Relaxed structures: SnS2

In SnS2, every Sn atom was replaced by Ti, Zr or Hf. Each began in the structure of SnS2, and the atoms and the lattice relaxed within its symmetry.

SnS2 (P63mc), relaxed in PBE+D3(BJ) (VASP):
{"group": "P6_3mc", "cell": {"a": 3.666, "c": 11.635}, "sites": [["S", "2a", 0, 0, 0.4978], ["S", "2b", "1/3", "2/3", 0.2521], ["Sn", "2b", "1/3", "2/3", 0.6251]]}

TiS2 (P63mc), relaxed in PBE+D3(BJ) (VASP):
{"group": "P6_3mc", "cell": {"a": 3.359, "c": 11.34}, "sites": [["S", "2a", 0, 0, 0.4987], ["S", "2b", "1/3", "2/3", 0.2509], ["Ti", "2b", "1/3", "2/3", 0.6254]]}

ZrS2 (P63mc), relaxed in PBE+D3(BJ) (VASP):
{"group": "P6_3mc", "cell": {"a": 3.638, "c": 11.581}, "sites": [["S", "2a", 0, 0, 0.499], ["S", "2b", "1/3", "2/3", 0.2509], ["Zr", "2b", "1/3", "2/3", 0.6251]]}

ZrS2 (P63mc), held on the lattice of SnS2, relaxed in PBE+D3(BJ) (VASP):
{"group": "P6_3mc", "cell": {"a": 3.666, "c": 11.635}, "sites": [["S", "2a", 0, 0, 0.0006], ["S", "2b", "1/3", "2/3", 0.2493], ["Zr", "2b", "1/3", "2/3", 0.625]]}
